Relaxed structures: GaAlN2

One point defect at a time was put into GaAlN2: Ga vacancy (site 1 of 2); Ga vacancy (site 2 of 2). The perfect cell has 32 atoms. Its lattice was held, and the atoms relaxed.

A neutral Ga vacancy (site 1 of 2) in GaAlN2 (P3m1), 32-atom cell, spin-polarized, relaxed in PBEsol (VASP):
{"group": "P3m1", "cell": {"a": 6.293, "c": 10.182}, "sites": [["Al", "1a", 0, 0, 0.2455], ["Al", "1b", "1/3", "2/3", 0.0014], ["Al", "3d", 0.3323, 0.1662, 0.0024], ["Al", "3d", 0.5005, 0.001, 0.2452], ["Ga", "1a", 0, 0, 0.7549], ["Ga", "3d", 0.3289, 0.1644, 0.4998], ["Ga", "3d", 0.5021, 0.0043, 0.7526], ["N", "1a", 0, 0, 0.4328], ["N", "1a", 0, 0, 0.9455], ["N", "1b", "1/3", "2/3", 0.1894], ["N", "1b", "1/3", "2/3", 0.7132], ["N", "3d", 0.3316, 0.1658, 0.1871], ["N", "3d", 0.332, 0.166, 0.6907], ["N", "3d", 0.5006, 0.0012, 0.9466], ["N", "3d", 0.5146, 0.0292, 0.4289]]}

A neutral Ga vacancy (site 2 of 2) in GaAlN2 (P3m1), 32-atom cell, spin-polarized, relaxed in PBEsol (VASP):
{"group": "P3m1", "cell": {"a": 6.293, "c": 10.182}, "sites": [["Al", "1b", "1/3", "2/3", 0.2421], ["Al", "1c", "2/3", "1/3", 0.0041], ["Al", "3d", 0.1671, 0.3342, 0.0016], ["Al", "3d", 0.3336, 0.1668, 0.2457], ["Ga", "1c", "2/3", "1/3", 0.4968], ["Ga", "3d", 0.1665, 0.3331, 0.4971], ["Ga", "3d", 0.3384, 0.1692, 0.7573], ["N", "1b", "1/3", "2/3", 0.4323], ["N", "1b", "1/3", "2/3", 0.9649], ["N", "1c", "2/3", "1/3", 0.1893], ["N", "1c", "2/3", "1/3", 0.6893], ["N", "3d", 0.1515, 0.303, 0.685], ["N", "3d", 0.1656, 0.3312, 0.1901], ["N", "3d", 0.3341, 0.1671, 0.9475], ["N", "3d", 0.3346, 0.1673, 0.4316]]}
